Relaxed structures: In5GaP5As

In In5GaP5As, every In atom was replaced by Al or Sb. Each began in the structure of In5GaP5As, and the atoms and the lattice relaxed within its symmetry.

In5GaP5As (Pmm2), relaxed in r2SCAN:
{"group": "Pmm2", "cell": {"a": 4.14, "b": 4.14, "c": 17.652}, "sites": [["As", "1c", 0.5, 0, 0.5895], ["Ga", "1d", 0.5, 0.5, 0.8362], ["In", "1a", 0, 0, 0.3304], ["In", "1a", 0, 0, 0.6795], ["In", "1a", 0, 0, 0.9928], ["In", "1d", 0.5, 0.5, 0.1616], ["In", "1d", 0.5, 0.5, 0.4995], ["P", "1b", 0, 0.5, 0.0771], ["P", "1b", 0, 0.5, 0.415], ["P", "1b", 0, 0.5, 0.7645], ["P", "1c", 0.5, 0, 0.246], ["P", "1c", 0.5, 0, 0.9079]]}

In5GaP5As (Pmm2), relaxed in PBEsol:
{"group": "Pmm2", "cell": {"a": 4.124, "b": 4.124, "c": 17.562}, "sites": [["As", "1c", 0.5, 0, 0.5895], ["Ga", "1d", 0.5, 0.5, 0.8364], ["In", "1a", 0, 0, 0.3303], ["In", "1a", 0, 0, 0.6797], ["In", "1a", 0, 0, 0.9928], ["In", "1d", 0.5, 0.5, 0.1615], ["In", "1d", 0.5, 0.5, 0.4993], ["P", "1b", 0, 0.5, 0.0772], ["P", "1b", 0, 0.5, 0.4148], ["P", "1b", 0, 0.5, 0.7646], ["P", "1c", 0.5, 0, 0.2459], ["P", "1c", 0.5, 0, 0.908]]}

Al5GaP5As (Pmm2), relaxed in r2SCAN:
{"group": "Pmm2", "cell": {"a": 3.895, "b": 3.895, "c": 16.517}, "sites": [["Al", "1a", 0, 0, 0.0006], ["Al", "1a", 0, 0, 0.3304], ["Al", "1a", 0, 0, 0.6718], ["Al", "1d", 0.5, 0.5, 0.1655], ["Al", "1d", 0.5, 0.5, 0.4955], ["As", "1c", 0.5, 0, 0.5837], ["Ga", "1d", 0.5, 0.5, 0.8363], ["P", "1b", 0, 0.5, 0.083], ["P", "1b", 0, 0.5, 0.413], ["P", "1b", 0, 0.5, 0.7539], ["P", "1c", 0.5, 0, 0.2479], ["P", "1c", 0.5, 0, 0.9185]]}

Al5GaP5As (Pmm2), relaxed in PBEsol:
{"group": "Pmm2", "cell": {"a": 3.889, "b": 3.889, "c": 16.49}, "sites": [["Al", "1a", 0, 0, 0.0005], ["Al", "1a", 0, 0, 0.3302], ["Al", "1a", 0, 0, 0.6721], ["Al", "1d", 0.5, 0.5, 0.1654], ["Al", "1d", 0.5, 0.5, 0.4954], ["As", "1c", 0.5, 0, 0.5837], ["Ga", "1d", 0.5, 0.5, 0.8364], ["P", "1b", 0, 0.5, 0.0829], ["P", "1b", 0, 0.5, 0.4128], ["P", "1b", 0, 0.5, 0.7543], ["P", "1c", 0.5, 0, 0.2478], ["P", "1c", 0.5, 0, 0.9184]]}

Sb5GaP5As (Pmm2), unstable to distortion according to a learned potential, relaxed in PBEsol:
{"group": "Pmm2", "cell": {"a": 3.798, "b": 3.806, "c": 21.593}, "sites": [["As", "1c", 0.5, 0, 0.5931], ["Ga", "1d", 0.5, 0.5, 0.8355], ["P", "1b", 0, 0.5, 0.074], ["P", "1b", 0, 0.5, 0.4176], ["P", "1b", 0, 0.5, 0.7718], ["P", "1c", 0.5, 0, 0.2447], ["P", "1c", 0.5, 0, 0.8988], ["Sb", "1a", 0, 0, 0.3312], ["Sb", "1a", 0, 0, 0.6889], ["Sb", "1a", 0, 0, 0.9833], ["Sb", "1d", 0.5, 0.5, 0.1589], ["Sb", "1d", 0.5, 0.5, 0.5022]]}

Sb5GaP5As (Pmm2), held on the lattice of In5GaP5As, relaxed in r2SCAN:
{"group": "Pmm2", "cell": {"a": 4.142, "b": 4.142, "c": 17.64}, "sites": [["As", "1c", 0.5, 0, 0.6049], ["Ga", "1d", 0.5, 0.5, 0.8444], ["P", "1b", 0, 0.5, 0.0531], ["P", "1b", 0, 0.5, 0.4146], ["P", "1b", 0, 0.5, 0.7853], ["P", "1c", 0.5, 0, 0.2399], ["P", "1c", 0.5, 0, 0.9017], ["Sb", "1a", 0, 0, 0.328], ["Sb", "1a", 0, 0, 0.7026], ["Sb", "1a", 0, 0, 0.9772], ["Sb", "1d", 0.5, 0.5, 0.146], ["Sb", "1d", 0.5, 0.5, 0.5023]]}

Sb5GaP5As (Pmm2), held on the lattice of In5GaP5As, relaxed in PBEsol:
{"group": "Pmm2", "cell": {"a": 4.126, "b": 4.126, "c": 17.545}, "sites": [["As", "1c", 0.5, 0, 0.605], ["Ga", "1d", 0.5, 0.5, 0.8412], ["P", "1b", 0, 0.5, 0.0562], ["P", "1b", 0, 0.5, 0.4154], ["P", "1b", 0, 0.5, 0.7839], ["P", "1c", 0.5, 0, 0.2413], ["P", "1c", 0.5, 0, 0.8979], ["Sb", "1a", 0, 0, 0.3288], ["Sb", "1a", 0, 0, 0.7021], ["Sb", "1a", 0, 0, 0.9756], ["Sb", "1d", 0.5, 0.5, 0.1493], ["Sb", "1d", 0.5, 0.5, 0.5033]]}
